Relaxed structures: Sn3Ge5

The amount of P in Sn3Ge5 was varied, by putting it in place of one Ge atom (site 2 of 5) in cells of 32 and 8 atoms. In each cell the atoms and the lattice relaxed.

P substituting for Ge (site 2 of 5) in Sn3Ge5 (P3m1), 5% P, relaxed in PBE (GPAW):
{"group": "P3m1", "cell": {"a": 8.613, "c": 14.139}, "sites": [["Ge", "1a", 0, 0, 0.5769], ["Ge", "1b", "1/3", "2/3", 0.1764], ["Ge", "1b", "1/3", "2/3", 0.3547], ["Ge", "1c", "2/3", "1/3", 0.6359], ["Ge", "3d", 0.0015, 0.5007, 0.4076], ["Ge", "3d", 0.1668, 0.3337, 0.6326], ["Ge", "3d", 0.3312, 0.1656, 0.3557], ["Ge", "3d", 0.3323, 0.1661, 0.1768], ["Ge", "3d", 0.5003, 0.0007, 0.5833], ["P", "1a", 0, 0, 0.4053], ["Sn", "1a", 0, 0, 0.1108], ["Sn", "1a", 0, 0, 0.9109], ["Sn", "1c", "2/3", "1/3", 0.8262], ["Sn", "3d", 0.0001, 0.5001, 0.1113], ["Sn", "3d", 0.0013, 0.5006, 0.9099], ["Sn", "3d", 0.1657, 0.3314, 0.8238]]}

P substituting for Ge (site 2 of 5) in Sn3Ge5 (P3m1), 20% P, relaxed in PBE (GPAW):
8
Lattice="2.1742 -3.7658 0 -4.3484 0 0 0 0 -13.6437" pbc="T T T"
Sn 0 0 -12.398
Sn -2.174 -1.255 -11.224
Ge -2.174 -1.255 -8.526
Ge 0 0 -7.845
P 0 0 -5.468
Ge 0 -2.511 -5.02
Ge 0 -2.511 -2.49
Sn 0 0 -1.603
